Relaxed structures: In4GaN5

In In4GaN5, every N atom was replaced by As or Sb. Each began in the structure of In4GaN5, and the atoms and the lattice relaxed within its symmetry.

In4GaN5 (Imm2), relaxed in SOGGA11 (VASP):
{"group": "Imm2", "cell": {"a": 3.462, "b": 17.449, "c": 4.891}, "sites": [["Ga", "2a", 0, 0, 0.0047], ["In", "4d", 0, 0.1967, 0.0001], ["In", "4d", 0, 0.4049, 0.0017], ["N", "2b", 0, 0.5, 0.2931], ["N", "4d", 0, 0.0913, 0.2362], ["N", "4d", 0, 0.3006, 0.2381]]}

In4GaAs5 (Imm2), relaxed in SOGGA11 (VASP):
{"group": "Imm2", "cell": {"a": 4.274, "b": 21.42, "c": 6.041}, "sites": [["As", "2b", 0, 0.5, 0.2844], ["As", "4d", 0, 0.0929, 0.2417], ["As", "4d", 0, 0.3, 0.2396], ["Ga", "2a", 0, 0, 0.002], ["In", "4d", 0, 0.1963, 0.9983], ["In", "4d", 0, 0.4043, 0.0022]]}

In4GaSb5 (Imm2), relaxed in SOGGA11 (VASP):
{"group": "Imm2", "cell": {"a": 4.603, "b": 23.025, "c": 6.486}, "sites": [["Ga", "2a", 0, 0, 0.0017], ["In", "4d", 0, 0.1958, 0.9969], ["In", "4d", 0, 0.4038, 0.0029], ["Sb", "2b", 0, 0.5, 0.2817], ["Sb", "4d", 0, 0.0933, 0.2441], ["Sb", "4d", 0, 0.2994, 0.2394]]}
